Relaxed structures: Ba2BiTaO6

In Ba2BiTaO6, every Bi atom was replaced by P, Y or La. Each began in the structure of Ba2BiTaO6, and the atoms and the lattice relaxed within its symmetry.

Ba2PTaO6 (Fm-3m), unstable to distortion according to a learned potential, relaxed in PBE (Quantum ESPRESSO):
{"group": "Fm-3m", "cell": {"a": 8.243}, "sites": [["Ba", "8c", 0.25, 0.25, 0.25], ["O", "24e", 0, 0, 0.2564], ["P", "4a", 0, 0, 0], ["Ta", "4b", 0, 0, 0.5]]}

Ba2LaTaO6 (Fm-3m), unstable to distortion according to a learned potential, relaxed in PBE (Quantum ESPRESSO):
{"group": "Fm-3m", "cell": {"a": 8.741}, "sites": [["Ba", "8c", 0.25, 0.25, 0.25], ["La", "4a", 0, 0, 0], ["O", "24e", 0, 0, 0.2707], ["Ta", "4b", 0, 0, 0.5]]}
